Relaxed structures: Nb3Pt

The amount of Fe in Nb3Pt was varied, by putting it in place of one Pt atom in cells of 32 and 16 atoms. In each cell the atoms and the lattice relaxed.

Fe substituting for Pt in Nb3Pt (Pm-3n), 12.5% Fe, spin-polarized, relaxed in PBEsol (VASP):
{"group": "Im-3", "cell": {"a": 10.231}, "sites": [["Fe", "2a", 0, 0, 0], ["Nb", "24g", 0, 0.1241, 0.2455], ["Nb", "24g", 0, 0.3751, 0.2509], ["Pt", "6b", 0, 0, 0.5], ["Pt", "8c", 0.25, 0.25, 0.25]]}

Fe substituting for Pt in Nb3Pt (Pm-3n), 25% Fe, spin-polarized, relaxed in PBEsol (VASP):
{"group": "Fm-3", "cell": {"a": 10.206}, "sites": [["Fe", "4a", 0, 0, 0], ["Nb", "48h", 0, 0.2449, 0.124], ["Pt", "4b", 0, 0, 0.5], ["Pt", "8c", 0.25, 0.25, 0.25]]}
